Relaxed structures: HfTi3MoSe10

In HfTi3MoSe10, every Se atom was replaced by S or Te. Each began in the structure of HfTi3MoSe10, and the atoms and the lattice relaxed within its symmetry.

HfTi3MoS10 (P3m1), held on the lattice of HfTi3MoSe10, relaxed in rev-vdW-DF2 (VASP):
{"group": "P3m1", "cell": {"a": 3.528, "c": 30.243}, "sites": [["Hf", "1a", 0, 0, 0.5007], ["Mo", "1a", 0, 0, 0.9013], ["S", "1b", "1/3", "2/3", 0.1408], ["S", "1b", "1/3", "2/3", 0.3411], ["S", "1b", "1/3", "2/3", 0.5502], ["S", "1b", "1/3", "2/3", 0.7526], ["S", "1b", "1/3", "2/3", 0.9482], ["S", "1c", "2/3", "1/3", 0.0498], ["S", "1c", "2/3", "1/3", 0.2501], ["S", "1c", "2/3", "1/3", 0.4511], ["S", "1c", "2/3", "1/3", 0.6616], ["S", "1c", "2/3", "1/3", 0.8543], ["Ti", "1a", 0, 0, 0.0955], ["Ti", "1a", 0, 0, 0.2956], ["Ti", "1a", 0, 0, 0.707]]}
